Relaxed structures: Cd5SSe2Te2

In Cd5SSe2Te2, one Se atom in 6 (site 1 of 2) was replaced by P, Cl or Sb. All runs used one cell of 30 atoms, in which the atoms and the lattice relaxed.

Cd5SSe2Te2 (Cm), relaxed in r2SCAN (our DFT code):
{"group": "Cm", "cell": {"a": 14.646, "b": 4.43, "c": 10.828, "beta": 119.86}, "sites": [["Cd", "2a", 0.0143, 0, 0.0229], ["Cd", "2a", 0.0927, 0.5, 0.3793], ["Cd", "2a", 0.1968, 0, 0.8126], ["Cd", "2a", 0.313, 0.5, 0.2032], ["Cd", "2a", 0.3827, 0, 0.5829], ["S", "2a", 0.0031, 0, 0.2517], ["Se", "2a", 0.2104, 0, 0.0659], ["Se", "2a", 0.2912, 0.5, 0.4348], ["Te", "2a", 0.0925, 0.5, 0.6402], ["Te", "2a", 0.4034, 0, 0.8566]]}

Cd5SSe2Te2 (Cm), relaxed in LDA (CP2K):
{"group": "Cm", "cell": {"a": 14.419, "b": 4.36, "c": 10.66, "beta": 119.78}, "sites": [["Cd", "2a", 0.0137, 0, 0.0223], ["Cd", "2a", 0.0935, 0.5, 0.3799], ["Cd", "2a", 0.1966, 0, 0.8129], ["Cd", "2a", 0.3126, 0.5, 0.2026], ["Cd", "2a", 0.383, 0, 0.583], ["S", "2a", 0.0033, 0, 0.252], ["Se", "2a", 0.2098, 0, 0.0658], ["Se", "2a", 0.2918, 0.5, 0.435], ["Te", "2a", 0.0928, 0.5, 0.6405], ["Te", "2a", 0.4029, 0, 0.8561]]}

P substituting for Se (site 1 of 2) in Cd5SSe2Te2 (Cm), 1 in 6, relaxed in r2SCAN (our DFT code):
30
Lattice="7.3342 -6.5405 -0.0052 7.3342 6.5405 -0.0052 -5.3406 0 9.4433" pbc="T T T"
Te 8.011 -4.395 1.348
Te 8.011 4.395 1.348
Te 8.002 0 1.382
Cd 10.838 0 1.59
Cd 3.46 -2.186 1.75
Cd 3.46 2.186 1.75
Te 4.041 -4.398 3.391
Te 4.066 0 3.416
Te 4.041 4.398 3.391
Cd 6.813 -4.357 3.908
Cd 6.813 4.357 3.908
Cd 6.839 0 3.96
Se 7.369 -2.197 5.346
Se 0.045 0 5.334
Se 7.369 2.197 5.346
Cd 2.642 -4.368 5.86
Cd 2.649 0 5.88
Cd 2.642 4.368 5.86
S 3.302 -2.191 7.075
S 10.642 0 7.079
S 3.302 2.191 7.075
Cd -1.507 0 7.52
Cd 5.84 -2.057 7.599
Cd 5.84 2.057 7.599
Se -0.727 -2.192 8.822
P 6.609 0 8.812
Se -0.727 2.192 8.822
Cd 9.075 0 9.134
Cd 1.903 -2.186 9.214
Cd 1.903 2.186 9.214

P substituting for Se (site 1 of 2) in Cd5SSe2Te2 (Cm), 1 in 6, relaxed in PBEsol (our DFT code):
30
Lattice="7.2639 -6.4782 -0.0032 7.2639 6.4782 -0.0032 -5.287 0 9.3462" pbc="T T T"
Te 7.938 -4.357 1.336
Te 7.938 4.357 1.336
Te 7.927 0 1.373
Cd 10.729 0 1.576
Cd 3.429 -2.166 1.737
Cd 3.429 2.166 1.737
Te 3.999 -4.361 3.354
Te 4.027 0 3.382
Te 3.999 4.361 3.354
Cd 6.743 -4.316 3.864
Cd 6.771 0 3.921
Cd 6.743 4.316 3.864
Se 7.295 -2.178 5.295
Se 0.043 0 5.278
Se 7.295 2.178 5.295
Cd 2.616 -4.326 5.799
Cd 2.624 0 5.821
Cd 2.616 4.326 5.799
S 3.275 -2.17 7.002
S 10.543 0 7.009
S 3.275 2.17 7.002
Cd -1.491 0 7.448
Cd 5.782 -2.041 7.525
Cd 5.782 2.041 7.525
Se -0.712 -2.174 8.733
P 6.553 0 8.721
Se -0.712 2.174 8.733
Cd 8.999 0 9.046
Cd 1.894 -2.167 9.126
Cd 1.894 2.167 9.126

P substituting for Se (site 1 of 2) in Cd5SSe2Te2 (Cm), 1 in 6, relaxed in LDA (CP2K):
30
Lattice="7.2206 -6.4489 -0.0051 7.2206 6.4489 -0.0051 -5.258 0 9.2814" pbc="T T T"
Te 7.89 -4.335 1.324
Te 7.89 4.335 1.324
Te 7.881 0 1.362
Cd 10.663 0 1.569
Cd 3.41 -2.156 1.723
Cd 3.41 2.156 1.723
Te 3.976 -4.339 3.329
Te 3.976 4.339 3.329
Te 4.002 0 3.356
Cd 6.703 -4.295 3.837
Cd 6.703 4.295 3.837
Cd 6.729 0 3.892
Se 0.038 0 5.238
Se 7.247 -2.167 5.256
Se 7.247 2.167 5.256
Cd 2.595 -4.306 5.753
Cd 2.601 0 5.773
Cd 2.595 4.306 5.753
S 3.253 -2.16 6.951
S 10.477 0 6.956
S 3.253 2.16 6.951
Cd -1.479 0 7.398
Cd 5.75 -2.036 7.469
Cd 5.75 2.036 7.469
Se -0.71 -2.165 8.668
P 6.514 0 8.658
Se -0.71 2.165 8.668
Cd 8.949 0 8.99
Cd 1.878 -2.155 9.065
Cd 1.878 2.155 9.065

Cl substituting for Se (site 1 of 2) in Cd5SSe2Te2 (Cm), 1 in 6, relaxed in r2SCAN (our DFT code):
30
Lattice="7.3571 -6.6927 -0.019 7.3571 6.6927 -0.019 -5.3751 0 9.4366" pbc="T T T"
Te 7.965 -4.43 1.346
Te 8.01 0 1.295
Te 7.965 4.43 1.346
Cd 3.413 -2.222 1.75
Cd 3.413 2.222 1.75
Cd 10.748 0 1.862
Te 4.071 -4.435 3.369
Te 4.047 0 3.352
Te 4.071 4.435 3.369
Cd 6.82 0 3.882
Cd 6.842 -4.456 3.963
Cd 6.842 4.456 3.963
Se 7.403 -2.197 5.308
Se 0.037 0 5.329
Se 7.403 2.197 5.308
Cd 2.659 0 5.825
Cd 2.667 -4.451 5.851
Cd 2.667 4.451 5.851
S 3.299 -2.213 7.034
S 10.652 0 7.003
S 3.299 2.213 7.034
Cd 5.807 -2.339 7.419
Cd 5.807 2.339 7.419
Cd -1.522 0 7.513
Se -0.76 -2.23 8.819
Cl 6.615 0 8.821
Se -0.76 2.23 8.819
Cd 1.889 -2.227 9.172
Cd 1.889 2.227 9.172
Cd -5.263 0 9.265

Cl substituting for Se (site 1 of 2) in Cd5SSe2Te2 (Cm), 1 in 6, relaxed in PBEsol (our DFT code):
30
Lattice="7.2839 -6.6237 -0.0131 7.2839 6.6237 -0.0131 -5.3143 0 9.3492" pbc="T T T"
Te 7.886 -4.382 1.346
Te 7.933 0 1.291
Te 7.886 4.382 1.346
Cd 3.378 -2.198 1.737
Cd 3.378 2.198 1.737
Cd 10.649 0 1.845
Te 4.032 -4.387 3.34
Te 4.008 0 3.325
Te 4.032 4.387 3.34
Cd 6.753 0 3.847
Cd 6.771 -4.409 3.933
Cd 6.771 4.409 3.933
Se 7.333 -2.173 5.263
Se 0.036 0 5.284
Se 7.333 2.173 5.263
Cd 2.647 -4.406 5.799
Cd 2.635 0 5.774
Cd 2.647 4.406 5.799
S 10.548 0 6.95
S 3.271 -2.19 6.972
S 3.271 2.19 6.972
Cd 5.756 -2.314 7.362
Cd 5.756 2.314 7.362
Cd -1.508 0 7.451
Se -0.74 -2.205 8.744
Se -0.74 2.205 8.744
Cl 6.565 0 8.75
Cd 1.885 -2.204 9.094
Cd 1.885 2.204 9.094
Cd -5.213 0 9.183

Cl substituting for Se (site 1 of 2) in Cd5SSe2Te2 (Cm), 1 in 6, relaxed in LDA (CP2K):
30
Lattice="7.2383 -6.5833 -0.0113 7.2383 6.5833 -0.0113 -5.2788 0 9.2866" pbc="T T T"
Te 7.841 -4.359 1.341
Te 7.888 0 1.285
Te 7.841 4.359 1.341
Cd 3.362 -2.183 1.722
Cd 3.362 2.183 1.722
Cd 10.594 0 1.822
Te 4.007 -4.36 3.317
Te 3.984 0 3.305
Te 4.007 4.36 3.317
Cd 6.714 0 3.825
Cd 6.73 -4.382 3.908
Cd 6.73 4.382 3.908
Se 7.284 -2.16 5.229
Se 0.032 0 5.248
Se 7.284 2.16 5.229
Cd 2.613 0 5.735
Cd 2.624 -4.38 5.756
Cd 2.624 4.38 5.756
S 3.252 -2.178 6.926
S 10.48 0 6.908
S 3.252 2.178 6.926
Cd 5.73 -2.282 7.332
Cd 5.73 2.282 7.332
Cd -1.495 0 7.406
Se -0.73 -2.191 8.683
Cl 6.542 0 8.691
Se -0.73 2.191 8.683
Cd 1.875 -2.193 9.041
Cd 1.875 2.193 9.041
Cd 9.266 0 9.096

Sb substituting for Se (site 1 of 2) in Cd5SSe2Te2 (Cm), 1 in 6, relaxed in r2SCAN (our DFT code):
30
Lattice="7.3818 -6.63 0.0008 7.3818 6.63 0.0008 -5.3677 0 9.4497" pbc="T T T"
Te 8.111 -4.407 1.361
Te 7.988 0 1.385
Te 8.111 4.407 1.361
Cd 3.514 -2.233 1.778
Cd 10.779 0 1.834
Cd 3.514 2.233 1.778
Te 4.099 -4.426 3.441
Te 4.073 0 3.407
Te 4.099 4.426 3.441
Cd 6.888 -4.439 3.904
Cd 6.888 4.439 3.904
Cd 6.833 0 3.973
Se 7.412 -2.229 5.314
Se 0.07 0 5.323
Se 7.412 2.229 5.314
Cd 2.63 -4.446 5.871
Cd 2.678 0 5.877
Cd 2.63 4.446 5.871
S -3.999 0 7.049
S 3.267 -2.239 7.056
S 3.267 2.239 7.056
Cd 5.802 -2.258 7.509
Cd -1.478 0 7.511
Cd 5.802 2.258 7.509
Se -0.719 -2.19 8.834
Sb 6.674 0 8.837
Se -0.719 2.19 8.834
Cd 1.925 -2.221 9.237
Cd 9.384 0 9.221
Cd 1.925 2.221 9.237

Sb substituting for Se (site 1 of 2) in Cd5SSe2Te2 (Cm), 1 in 6, relaxed in PBEsol (our DFT code):
30
Lattice="7.308 -6.5629 0.0034 7.308 6.5629 0.0034 -5.3107 0 9.3643" pbc="T T T"
Te 8.03 -4.364 1.352
Te 7.911 0 1.381
Te 8.03 4.364 1.352
Cd 3.478 -2.212 1.764
Cd 10.673 0 1.821
Cd 3.478 2.212 1.764
Te 4.055 -4.382 3.412
Te 4.029 0 3.374
Te 4.055 4.382 3.412
Cd 6.815 -4.393 3.869
Cd 6.762 0 3.94
Cd 6.815 4.393 3.869
Se 7.334 -2.207 5.271
Se 0.069 0 5.272
Se 7.334 2.207 5.271
Cd 2.604 -4.399 5.82
Cd 2.655 0 5.824
Cd 2.604 4.399 5.82
S 3.238 -2.214 6.994
S -3.954 0 6.98
S 3.238 2.214 6.994
Cd 5.746 -2.234 7.449
Cd -1.459 0 7.446
Cd 5.746 2.234 7.449
Se -0.705 -2.169 8.758
Sb 6.619 0 8.764
Se -0.705 2.169 8.758
Cd 9.309 0 9.14
Cd 1.915 -2.196 9.157
Cd 1.915 2.196 9.157

Sb substituting for Se (site 1 of 2) in Cd5SSe2Te2 (Cm), 1 in 6, relaxed in LDA (CP2K):
30
Lattice="7.2619 -6.5257 0.0032 7.2619 6.5257 0.0032 -5.2774 0 9.3064" pbc="T T T"
Te 7.98 -4.341 1.343
Te 7.98 4.341 1.343
Te 7.863 0 1.376
Cd 3.46 -2.2 1.75
Cd 3.46 2.2 1.75
Cd 10.613 0 1.806
Te 4.028 -4.357 3.392
Te 4.001 0 3.352
Te 4.028 4.357 3.392
Cd 6.773 -4.369 3.843
Cd 6.773 4.369 3.843
Cd 6.716 0 3.918
Se 7.282 -2.197 5.237
Se 0.065 0 5.239
Se 7.282 2.197 5.237
Cd 2.581 -4.372 5.781
Cd 2.633 0 5.785
Cd 2.581 4.372 5.781
S -3.934 0 6.938
S 3.222 -2.2 6.952
S 3.222 2.2 6.952
Cd 5.722 -2.218 7.406
Cd -1.448 0 7.402
Cd 5.722 2.218 7.406
Se -0.699 -2.158 8.701
Sb 6.572 0 8.71
Se -0.699 2.158 8.701
Cd 1.902 -2.181 9.104
Cd 9.238 0 9.085
Cd 1.902 2.181 9.104
